Computed properties of CuAgB2C2 (P-3m1)

CuAgB2C2 was modelled from LiAgB2C2 (P-3m1; itself made from LiBC by substitution) by replacing Li by Cu.

We optimised the atoms and lattice with plane-wave PBEsol in GPAW, keeping the symmetry. For comparison we relaxed it with the machine-learned potential PET-OMat-S.

Computing times, on virtual CPUs of a shared server
Method | k-points | One run
PBEsol (GPAW) | 15×15×5 | 68 s on 2 CPUs
PET-OMat-S | n/a | under 1 s on 1 CPU
One run is the wall time to compute the 6-atom cell from scratch, at fixed geometry with those k-points, plus any analysis of its bands, orbitals and charges, which differs between methods.

A machine-learned potential finds that this structure, once disturbed, distorts and gains at least 53 meV per atom. The density of states is a broadened average over interpolated bands, and can be 20% or more from the value at the Fermi level itself. The formation energy's elemental references include diamond-cubic C.

The crystal is trigonal (P-3m1). Its primitive cell in extended XYZ format, in Å:
6
Lattice="2.7317 0 0 -1.3659 2.3657 0 0 0 8.9609" pbc="T T T"
Cu 0 0 4.48
B 0 1.577 2.648
B 1.366 0.789 6.313
C 0 1.577 6.281
C 1.366 0.789 2.68
Ag 0 0 0

Property | PBEsol | PET-OMat-S
Formation energy (eV/atom) | 0.309 | 0.257
Volume per atom (Å³) | 9.65 | 11.02
Density of states at E_F (states/eV per atom) | 0.17 | n/a

It has no band gap in PBEsol.

At 0 K, PET-OMat-S finds it unstable, with imaginary vibration at the zone centre (down to 126i cm⁻¹). In PBEsol it is unstable against its elements.